Relaxed structures: Rh3In

The amount of Ni in Rh3In was varied, by putting it in place of one Rh atom (site 2 of 2) in cells of 36, 20 and 8 atoms. In each cell the atoms and the lattice relaxed.

Rh3In (I4/mmm), relaxed in WC (Quantum ESPRESSO):
{"group": "I4/mmm", "cell": {"a": 3.937, "c": 7.701}, "sites": [["In", "2b", 0, 0, 0.5], ["Rh", "2a", 0, 0, 0], ["Rh", "4d", 0, 0.5, 0.25]]}

Rh3In (I4/mmm), relaxed in N12 (VASP):
{"group": "I4/mmm", "cell": {"a": 3.945, "c": 7.708}, "sites": [["In", "2b", 0, 0, 0.5], ["Rh", "2a", 0, 0, 0], ["Rh", "4d", 0, 0.5, 0.25]]}

Rh3In (I4/mmm), relaxed in LAK (VASP):
{"group": "I4/mmm", "cell": {"a": 4.044, "c": 7.855}, "sites": [["In", "2b", 0, 0, 0.5], ["Rh", "2a", 0, 0, 0], ["Rh", "4d", 0, 0.5, 0.25]]}

Rh3In (I4/mmm), relaxed in HSE06 (our DFT code):
{"group": "I4/mmm", "cell": {"a": 3.962, "c": 7.596}, "sites": [["In", "2b", 0, 0, 0.5], ["Rh", "2a", 0, 0, 0], ["Rh", "4d", 0, 0.5, 0.25]]}

Ni substituting for Rh (site 2 of 2) in Rh3In (I4/mmm), 3.7% Ni, relaxed in r2SCAN (our DFT code):
{"group": "I-4m2", "cell": {"a": 11.844, "c": 7.694}, "sites": [["In", "2d", 0, 0.5, 0.75], ["In", "8h", 0.1665, 0.3335, 0.25], ["In", "8i", 0, 0.1645, 0.7528], ["Ni", "2a", 0, 0, 0], ["Rh", "2b", 0, 0, 0.5], ["Rh", "2c", 0, 0.5, 0.25], ["Rh", "8g", 0.1655, 0.1655, 0], ["Rh", "8g", 0.1669, 0.1669, 0.5], ["Rh", "8h", 0.1669, 0.3331, 0.75], ["Rh", "8i", 0, 0.1665, 0.2482], ["Rh", "8i", 0, 0.3328, 0.5016], ["Rh", "8i", 0, 0.3328, 0.0007]]}

Ni substituting for Rh (site 2 of 2) in Rh3In (I4/mmm), 3.7% Ni, relaxed in PBEsol (our DFT code):
{"group": "I-4m2", "cell": {"a": 11.767, "c": 7.671}, "sites": [["In", "2d", 0, 0.5, 0.75], ["In", "8h", 0.1665, 0.3335, 0.25], ["In", "8i", 0, 0.1644, 0.7529], ["Ni", "2a", 0, 0, 0], ["Rh", "2b", 0, 0, 0.5], ["Rh", "2c", 0, 0.5, 0.25], ["Rh", "8g", 0.1658, 0.1658, 0], ["Rh", "8g", 0.1669, 0.1669, 0.5], ["Rh", "8h", 0.1669, 0.3331, 0.75], ["Rh", "8i", 0, 0.1666, 0.2484], ["Rh", "8i", 0, 0.3328, 0.5016], ["Rh", "8i", 0, 0.3329, 0.0004]]}

Ni substituting for Rh (site 2 of 2) in Rh3In (I4/mmm), 3.7% Ni, relaxed in N12 (VASP):
{"group": "I-4m2", "cell": {"a": 11.814, "c": 7.696}, "sites": [["In", "2d", 0, 0.5, 0.75], ["In", "8h", 0.1663, 0.3337, 0.25], ["In", "8i", 0, 0.1638, 0.7533], ["Ni", "2a", 0, 0, 0], ["Rh", "2b", 0, 0, 0.5], ["Rh", "2c", 0, 0.5, 0.25], ["Rh", "8g", 0.166, 0.166, 0], ["Rh", "8g", 0.1669, 0.1669, 0.5], ["Rh", "8h", 0.167, 0.333, 0.75], ["Rh", "8i", 0, 0.167, 0.2484], ["Rh", "8i", 0, 0.3327, 0.5021], ["Rh", "8i", 0, 0.3328, 0.0002]]}

Ni substituting for Rh (site 2 of 2) in Rh3In (I4/mmm), 3.7% Ni, relaxed in HSE06 (our DFT code):
{"group": "I-4m2", "cell": {"a": 11.867, "c": 7.588}, "sites": [["In", "2d", 0, 0.5, 0.75], ["In", "8h", 0.1666, 0.3334, 0.25], ["In", "8i", 0, 0.1643, 0.7529], ["Ni", "2a", 0, 0, 0], ["Rh", "2b", 0, 0, 0.5], ["Rh", "2c", 0, 0.5, 0.25], ["Rh", "8g", 0.1656, 0.1656, 0], ["Rh", "8g", 0.1667, 0.1667, 0.5], ["Rh", "8h", 0.1668, 0.3332, 0.75], ["Rh", "8i", 0, 0.167, 0.2486], ["Rh", "8i", 0, 0.3326, 0.0007], ["Rh", "8i", 0, 0.3328, 0.5014]]}

Ni substituting for Rh (site 2 of 2) in Rh3In (I4/mmm), 6.67% Ni, relaxed in r2SCAN (our DFT code):
{"group": "I-4", "cell": {"a": 8.801, "c": 7.709}, "sites": [["In", "2b", 0, 0, 0.5], ["In", "8g", 0.0985, 0.6973, 0.9957], ["Ni", "2d", 0, 0.5, 0.75], ["Rh", "2a", 0, 0, 0], ["Rh", "2c", 0, 0.5, 0.25], ["Rh", "8g", 0.0988, 0.2004, 0.2506], ["Rh", "8g", 0.0998, 0.7001, 0.503], ["Rh", "8g", 0.1012, 0.2011, 0.7515]]}

Ni substituting for Rh (site 2 of 2) in Rh3In (I4/mmm), 6.67% Ni, relaxed in PBEsol (our DFT code):
{"group": "I-4", "cell": {"a": 8.75, "c": 7.676}, "sites": [["In", "2b", 0, 0, 0.5], ["In", "8g", 0.0984, 0.6971, 0.9955], ["Ni", "2d", 0, 0.5, 0.75], ["Rh", "2a", 0, 0, 0], ["Rh", "2c", 0, 0.5, 0.25], ["Rh", "8g", 0.0989, 0.2004, 0.2504], ["Rh", "8g", 0.0999, 0.7003, 0.503], ["Rh", "8g", 0.1015, 0.2004, 0.7514]]}

Ni substituting for Rh (site 2 of 2) in Rh3In (I4/mmm), 6.67% Ni, relaxed in N12 (VASP):
{"group": "I-4", "cell": {"a": 8.782, "c": 7.705}, "sites": [["In", "2b", 0, 0, 0.5], ["In", "8g", 0.0982, 0.6969, 0.995], ["Ni", "2d", 0, 0.5, 0.75], ["Rh", "2a", 0, 0, 0], ["Rh", "2c", 0, 0.5, 0.25], ["Rh", "8g", 0.0989, 0.2005, 0.2505], ["Rh", "8g", 0.0999, 0.7004, 0.5031], ["Rh", "8g", 0.1017, 0.2002, 0.7516]]}

Ni substituting for Rh (site 2 of 2) in Rh3In (I4/mmm), 6.67% Ni, relaxed in HSE06 (our DFT code):
{"group": "I-4", "cell": {"a": 8.812, "c": 7.617}, "sites": [["In", "2b", 0, 0, 0.5], ["In", "8g", 0.0981, 0.6968, 0.9966], ["Ni", "2d", 0, 0.5, 0.75], ["Rh", "2a", 0, 0, 0], ["Rh", "2c", 0, 0.5, 0.25], ["Rh", "8g", 0.1, 0.2, 0.2505], ["Rh", "8g", 0.1005, 0.2017, 0.7516], ["Rh", "8g", 0.1005, 0.7011, 0.5021]]}

Ni substituting for Rh (site 2 of 2) in Rh3In (I4/mmm), 16.7% Ni, spin-polarized, relaxed in r2SCAN (our DFT code):
8
Lattice="-1.9611 1.9611 -3.8439 1.9611 -1.9611 -3.8439 -3.919 -3.919 0" pbc="T T T"
In -3.907 -3.907 -3.844
Rh -1.973 -1.973 -3.844
Ni -1.959 -3.92 -1.922
Rh -3.92 -1.959 -1.922
Rh 0.001 -1.96 -1.922
Rh -1.96 0.001 -1.922
Rh -3.906 -3.906 0
In -1.972 -1.972 0

Ni substituting for Rh (site 2 of 2) in Rh3In (I4/mmm), 16.7% Ni, spin-polarized, relaxed in PBEsol (our DFT code):
8
Lattice="-1.9444 1.9444 -3.8291 1.9444 -1.9444 -3.8291 -3.8985 -3.8985 0" pbc="T T T"
In -3.876 -3.876 -3.829
Rh -1.948 -1.948 -3.829
Ni -1.952 -3.896 -1.915
Rh -3.896 -1.952 -1.915
Rh -0.002 -1.947 -1.915
Rh -1.947 -0.002 -1.915
In -1.972 -1.972 0
Rh -0.001 -0.001 0

Ni substituting for Rh (site 2 of 2) in Rh3In (I4/mmm), 16.7% Ni, spin-polarized, relaxed in WC (Quantum ESPRESSO) (doubtful):
8
Lattice="-1.9484 1.9484 -3.8389 1.9484 -1.9484 -3.8389 -3.9044 -3.9044 0" pbc="T T T"
In -3.883 -3.883 -3.839
Rh -1.954 -1.954 -3.839
Ni -1.954 -3.903 -1.919
Rh -3.903 -1.954 -1.919
Rh -0.002 -1.95 -1.919
Rh -1.95 -0.002 -1.919
Rh -3.903 -3.903 0
In -1.974 -1.974 0

Ni substituting for Rh (site 2 of 2) in Rh3In (I4/mmm), 16.7% Ni, spin-polarized, relaxed in N12 (VASP):
8
Lattice="-1.9501 1.9501 -3.8461 1.9501 -1.9501 -3.8461 -3.9113 -3.9113 0" pbc="T T T"
In -3.88 -3.88 -3.846
Rh -1.947 -1.947 -3.846
Ni -1.958 -3.908 -1.923
Rh -3.908 -1.958 -1.923
Rh -0.003 -1.953 -1.923
Rh -1.953 -0.003 -1.923
In -1.987 -1.987 0
Rh -0.008 -0.008 0

Ni substituting for Rh (site 2 of 2) in Rh3In (I4/mmm), 16.7% Ni, spin-polarized, relaxed in LAK (VASP) (doubtful):
8
Lattice="-2.011 2.011 -3.9326 2.011 -2.011 -3.9326 -4.0014 -4.0014 0" pbc="T T T"
In -3.988 -3.988 -3.933
Rh -2.017 -2.017 -3.933
Ni -1.996 -4.007 -1.966
Rh -4.007 -1.996 -1.966
Rh 0.005 -2.006 -1.966
Rh -2.006 0.005 -1.966
Rh -3.985 -3.985 0
In -2.014 -2.014 0

Ni substituting for Rh (site 2 of 2) in Rh3In (I4/mmm), 16.7% Ni, spin-polarized, relaxed in HSE06 (our DFT code) (doubtful):
8
Lattice="-1.9763 1.9763 -3.8349 1.9763 -1.9763 -3.8349 -3.9241 -3.9241 0" pbc="T T T"
In -3.919 -3.919 -3.835
Rh -1.971 -1.971 -3.835
Ni -1.955 -3.931 -1.917
Rh -3.931 -1.955 -1.917
Rh 0.007 -1.969 -1.917
Rh -1.969 0.007 -1.917
Rh -3.915 -3.915 0
In -1.967 -1.967 0
